Computed properties of RbKAlF5 (Pmmm)

The starting structure is a calculated one from the Open Quantum Materials Database.

How was it computed?
Structure relaxed by r2SCAN in our DFT code. Also run on that structure: the hybrid HSE06 (Quantum ESPRESSO) and the hybrid DD-RSH-CAM+SOC (our DFT code). Relaxed separately: PBEsol (our DFT code).

Computing times, on virtual CPUs of a shared AMD EPYC server
Method | k-points | One run
r2SCAN (our DFT code) | 7×4×4 | 30 s on 1 CPU
PBEsol (our DFT code) | 7×4×4 | 18 s on 1 CPU
r2SCAN+D3(BJ) (our DFT code) | 7×4×4 | 17 s on 1 CPU
HSE06 (Quantum ESPRESSO) | 4×3×2 | not given
DD-RSH-CAM+SOC (our DFT code) | 4×3×2 | 2.6 min on 2 CPUs
HSE06+BSE (VASP) | 6×4×4 | not given
One run is the wall time to compute the 8-atom cell from scratch, at fixed geometry with those k-points, plus any analysis of its bands, orbitals and charges, which differs between methods. One run of DD-RSH-CAM+SOC (our DFT code) leaves out the run for its permittivity. The time of a method with +BSE in its name includes its semilocal bands and screening, but not the run whose gap it borrows.

DD-RSH-CAM is a range-separated dielectric-dependent hybrid on PBE, with full exact exchange at short range and a share 1/ε∞ at long range. Its range is here the published mean, and isn't fitted. By the cell's electronic permittivity in r2SCAN, 1/ε∞ is 54.3%.

Where are the atoms?
Orthorhombic, Pmmm (No. 47), with a = 3.719 Å, b = 5.878 Å, c = 6.225 Å
F 1c (0, 0, 1/2), 4v (1/2, 0.216, 0.298)
Al 1d (1/2, 0, 1/2)
K 1g (0, 1/2, 1/2)
Rb 1a (0, 0, 0)

Al has 6 F at 1.79 to 1.86 Å.

What is known of its stability?
At 0 K, r2SCAN finds no imaginary vibration at the zone centre.

What does the calculation predict?
Property | Method and value
Band gap (eV) | r2SCAN gives 7.28, HSE06 gives 8.45, PBEsol gives 6.47, DD-RSH-CAM+SOC gives 13.47
Formation energy (eV/atom) | r2SCAN gives −3.519, PBEsol gives −3.257
Volume per atom (Å³) | r2SCAN gives 17.01, PBEsol gives 17.05
Mean static permittivity | r2SCAN gives 5.1, PBEsol gives 5.9
Bulk modulus (GPa) | PBEsol gives 28
Harmonic-mean electron mass (m_e) | r2SCAN gives 0.636, PBEsol gives 0.594
Long-wavelength refractive index | r2SCAN gives 1.36, PBEsol gives 1.38
Shear modulus (GPa) | PBEsol gives 16
Debye temperature from elasticity (K) | PBEsol gives 294
Highest TO phonon at Γ (cm⁻¹) | r2SCAN gives 636, PBEsol gives 620

In r2SCAN the gap is nearly direct; the valence edge is mainly F p. Local-orbital LDA in the program CP2K disagrees on the harmonic-mean electron mass, giving 0.943 m_e. Excitons were added by the Bethe-Salpeter equation (HSE06+BSE, in VASP), on PBEsol bands moved rigidly to the gap of HSE06. In tests, such excitons' binding energies lay up to 35% above those of published calculations. The ions are held still. In a polar crystal their screening weakens the real binding, at times severalfold if it is well under 1 eV. The equation's k-mesh and limited bands can put its refractive index 5% off, or 10% near the absorption edge. HSE06's gap is often 1 to 3 eV too narrow in a wide-gap crystal, and about 1 eV in a thin film, which puts the excitons too low by as much, and an index up to 15% too high. In HSE06+BSE, the lowest direct exciton's binding energy is 1.75 eV, the lowest bright exciton's energy is 7.11 eV and the mean refractive index at 589 nm is 1.43. The binding energy counts from the smallest direct gap, and that exciton is dark or weak.